Relaxed structures: HfWMo2Si8

One point defect at a time was put into HfWMo2Si8: Si vacancy (next to 1 Hf, 4 Mo and 5 Si); H interstitial; C interstitial. The perfect cell has 24 atoms. Its lattice was held, and the atoms relaxed.

HfWMo2Si8 (Cmmm), relaxed in r2SCAN (VASP):
{"group": "Cmmm", "cell": {"a": 6.496, "b": 16.022, "c": 3.228}, "sites": [["Hf", "2c", 0, 0.5, 0.5], ["Mo", "4e", 0.25, 0.25, 0], ["Si", "4j", 0, 0.1693, 0.5], ["Si", "4j", 0, 0.3301, 0.5], ["Si", "8p", 0.2395, 0.0857, 0], ["W", "2d", 0, 0, 0.5]]}

HfWMo2Si8 (Cmmm), relaxed in PBEsol (GPAW):
{"group": "Cmmm", "cell": {"a": 6.477, "b": 16.047, "c": 3.218}, "sites": [["Hf", "2c", 0, 0.5, 0.5], ["Mo", "4e", 0.25, 0.25, 0], ["Si", "4j", 0, 0.1693, 0.5], ["Si", "4j", 0, 0.3303, 0.5], ["Si", "8p", 0.2402, 0.0859, 0], ["W", "2d", 0, 0, 0.5]]}

A neutral Si vacancy (next to 1 Hf, 4 Mo and 5 Si) in HfWMo2Si8 (Cmmm), 24-atom cell, relaxed in r2SCAN (VASP):
23
Lattice="0 0 -6.4551 -6.496 0 0 -3.248 8.0112 0" pbc="T T T"
Si -8.196 6.618 -6.435
Si -4.796 6.618 -6.435
Hf -3.248 0.078 -4.841
Si -6.496 2.721 -4.841
Si -3.248 5.176 -4.841
Si -6.496 5.311 -4.841
W -3.248 7.978 -4.841
Si -4.997 1.385 -3.199
Si -1.499 1.385 -3.199
Mo -8.078 4.017 -3.205
Mo -4.914 4.017 -3.205
Si -8.196 6.618 -3.247
Si -4.796 6.618 -3.247
Hf -3.248 0.029 -1.614
Si -6.496 2.719 -1.614
Si -3.248 2.746 -1.614
Si -6.496 5.296 -1.614
Si -3.248 5.279 -1.614
W -3.248 8.006 -1.614
Si -4.997 1.385 -0.028
Si -1.499 1.385 -0.028
Mo -8.078 4.017 -0.022
Mo -4.914 4.017 -0.022

A neutral Si vacancy (next to 1 Hf, 4 Mo and 5 Si) in HfWMo2Si8 (Cmmm), 24-atom cell, relaxed in PBEsol (GPAW):
23
Lattice="0 0 -6.4361 -6.4769 0 0 -3.2385 8.0237 0" pbc="T T T"
Si -8.173 6.627 -6.42
Si -4.781 6.627 -6.42
Hf -3.238 0.059 -4.827
Si -6.477 2.729 -4.827
Si -3.238 5.176 -4.827
Si -6.477 5.322 -4.827
W -3.238 7.991 -4.827
Si -4.963 1.397 -3.202
Si -1.514 1.397 -3.202
Mo -8.056 4.022 -3.196
Mo -4.897 4.022 -3.196
Si -8.173 6.627 -3.234
Si -4.781 6.627 -3.234
Hf -3.238 0.023 -1.609
W 0 0 -1.609
Si -6.477 2.716 -1.609
Si -3.238 2.748 -1.609
Si -6.477 5.306 -1.609
Si -3.238 5.287 -1.609
Si -4.963 1.397 -0.016
Si -1.514 1.397 -0.016
Mo -8.056 4.022 -0.022
Mo -4.897 4.022 -0.022

A neutral H interstitial in HfWMo2Si8 (Cmmm), 24-atom cell, relaxed in r2SCAN (VASP):
{"group": "Amm2", "cell": {"a": 6.455, "b": 6.496, "c": 16.022}, "sites": [["H", "2a", 0, 0, 0.5642], ["Hf", "4c", 0.2512, 0, 0.4992], ["Mo", "4d", 0, 0.2496, 0.2486], ["Mo", "4e", 0.5, 0.2499, 0.7495], ["Si", "4c", 0.2488, 0, 0.3299], ["Si", "4c", 0.2491, 0, 0.8302], ["Si", "4c", 0.2554, 0, 0.1697], ["Si", "4c", 0.2562, 0, 0.6701], ["Si", "4d", 0, 0.2251, 0.0857], ["Si", "4d", 0, 0.2409, 0.9127], ["Si", "4e", 0.5, 0.2401, 0.0841], ["Si", "4e", 0.5, 0.2403, 0.9133], ["W", "4c", 0.2502, 0, 0.9991]]}

A neutral H interstitial in HfWMo2Si8 (Cmmm), 24-atom cell, relaxed in PBEsol (GPAW):
{"group": "Amm2", "cell": {"a": 6.436, "b": 6.477, "c": 16.047}, "sites": [["H", "2a", 0, 0, 0.5655], ["Hf", "4c", 0.2511, 0, 0.4991], ["Mo", "4d", 0, 0.2495, 0.2486], ["Mo", "4e", 0.5, 0.2498, 0.7494], ["Si", "4c", 0.2488, 0, 0.33], ["Si", "4c", 0.2491, 0, 0.83], ["Si", "4c", 0.2556, 0, 0.6697], ["Si", "4c", 0.2557, 0, 0.1698], ["Si", "4d", 0, 0.2247, 0.086], ["Si", "4d", 0, 0.2414, 0.9125], ["Si", "4e", 0.5, 0.2408, 0.0843], ["Si", "4e", 0.5, 0.241, 0.913], ["W", "4c", 0.2504, 0, 0.9989]]}

A neutral C interstitial in HfWMo2Si8 (Cmmm), 24-atom cell, relaxed in r2SCAN (VASP):
{"group": "Amm2", "cell": {"a": 6.455, "b": 6.496, "c": 16.022}, "sites": [["C", "2a", 0, 0, 0.6116], ["Hf", "4c", 0.2468, 0, 0.4985], ["Mo", "4d", 0, 0.2494, 0.2468], ["Mo", "4e", 0.5, 0.2497, 0.2478], ["Si", "4c", 0.2449, 0, 0.329], ["Si", "4c", 0.2484, 0, 0.8297], ["Si", "4c", 0.2544, 0, 0.1678], ["Si", "4c", 0.2772, 0, 0.6683], ["Si", "4d", 0, 0.2119, 0.0795], ["Si", "4d", 0, 0.2431, 0.9106], ["Si", "4e", 0.5, 0.2424, 0.0815], ["Si", "4e", 0.5, 0.2473, 0.9115], ["W", "4c", 0.2516, 0, 0.9972]]}

A neutral C interstitial in HfWMo2Si8 (Cmmm), 24-atom cell, relaxed in PBEsol (GPAW):
{"group": "Amm2", "cell": {"a": 6.436, "b": 6.477, "c": 16.047}, "sites": [["C", "2a", 0, 0, 0.6096], ["Hf", "4c", 0.2467, 0, 0.4987], ["Mo", "4d", 0, 0.2492, 0.7468], ["Mo", "4e", 0.5, 0.249, 0.248], ["Si", "4c", 0.2451, 0, 0.3291], ["Si", "4c", 0.2486, 0, 0.8297], ["Si", "4c", 0.2549, 0, 0.1683], ["Si", "4c", 0.2751, 0, 0.6686], ["Si", "4d", 0, 0.2112, 0.0799], ["Si", "4d", 0, 0.2432, 0.9104], ["Si", "4e", 0.5, 0.2425, 0.082], ["Si", "4e", 0.5, 0.2475, 0.911], ["W", "4c", 0.2526, 0, 0.9969]]}
